Relaxed structures: LiAgAl2S4

In LiAgAl2S4, a fraction x of the Al atoms was replaced by Ga. Every composition used one cell of 8 atoms with 2 of these sites, and the atoms and the lattice relaxed.

LiAgAl2S4 (I-42m), relaxed in vdW-DF2 (VASP):
{"group": "I-42m", "cell": {"a": 5.368, "c": 12.05}, "sites": [["Ag", "2b", 0, 0, 0.5], ["Al", "4d", 0, 0.5, 0.25], ["Li", "2a", 0, 0, 0], ["S", "8i", 0.2356, 0.2356, 0.1404]]}

LiAgAl2S4 (I-42m), relaxed in LAK (VASP):
{"group": "I-42m", "cell": {"a": 5.29, "c": 11.936}, "sites": [["Ag", "2b", 0, 0, 0.5], ["Al", "4d", 0, 0.5, 0.25], ["Li", "2a", 0, 0, 0], ["S", "8i", 0.2376, 0.2376, 0.1412]]}

LiAgAlGaS4 (I-4), relaxed in r2SCAN (our DFT code):
{"group": "I-4", "cell": {"a": 5.262, "c": 11.83}, "sites": [["Ag", "2b", 0, 0, 0.5], ["Al", "2c", 0, 0.5, 0.25], ["Ga", "2d", 0, 0.5, 0.75], ["Li", "2a", 0, 0, 0], ["S", "8g", 0.2378, 0.2421, 0.1379]]}

LiAgAlGaS4 (I-4), relaxed in PBEsol (our DFT code):
{"group": "I-4", "cell": {"a": 5.238, "c": 11.692}, "sites": [["Ag", "2b", 0, 0, 0.5], ["Al", "2c", 0, 0.5, 0.25], ["Ga", "2d", 0, 0.5, 0.75], ["Li", "2a", 0, 0, 0], ["S", "8g", 0.239, 0.2427, 0.1358]]}

LiAgAlGaS4 (I-4), relaxed in vdW-DF2 (VASP):
{"group": "I-4", "cell": {"a": 5.407, "c": 12.091}, "sites": [["Ag", "2b", 0, 0, 0.5], ["Al", "2c", 0, 0.5, 0.25], ["Ga", "2d", 0, 0.5, 0.75], ["Li", "2a", 0, 0, 0], ["S", "8g", 0.2304, 0.241, 0.138]]}

LiAgAlGaS4 (I-4), relaxed in LAK (VASP):
{"group": "I-4", "cell": {"a": 5.313, "c": 11.974}, "sites": [["Ag", "2b", 0, 0, 0.5], ["Al", "2c", 0, 0.5, 0.25], ["Ga", "2d", 0, 0.5, 0.75], ["Li", "2a", 0, 0, 0], ["S", "8g", 0.2341, 0.241, 0.1397]]}

LiAgGa2S4 (I-42m), relaxed in vdW-DF2 (VASP):
{"group": "I-42m", "cell": {"a": 5.453, "c": 12.114}, "sites": [["Ag", "2b", 0, 0, 0.5], ["Ga", "4d", 0, 0.5, 0.25], ["Li", "2a", 0, 0, 0], ["S", "8i", 0.236, 0.236, 0.1357]]}

LiAgGa2S4 (I-42m), relaxed in LAK (VASP):
{"group": "I-42m", "cell": {"a": 5.333, "c": 12.044}, "sites": [["Ag", "2b", 0, 0, 0.5], ["Ga", "4d", 0, 0.5, 0.25], ["Li", "2a", 0, 0, 0], ["S", "8i", 0.2378, 0.2378, 0.1383]]}
